Relaxed structures: ZrH2

In ZrH2, every Zr atom was replaced by Ti, Sn or Hf. Each began in the structure of ZrH2, and the atoms and the lattice relaxed within its symmetry.

ZrH2 (I4/mmm), relaxed in LDA (GPAW):
{"group": "I4/mmm", "cell": {"a": 3.484, "c": 4.316}, "sites": [["H", "4d", 0, 0.5, 0.25], ["Zr", "2a", 0, 0, 0]]}

SnH2 (I4/mmm), unstable to distortion according to a learned potential, relaxed in PBEsol (VASP):
{"group": "I4/mmm", "cell": {"a": 3.666, "c": 5.414}, "sites": [["H", "4d", 0, 0.5, 0.25], ["Sn", "2a", 0, 0, 0]]}
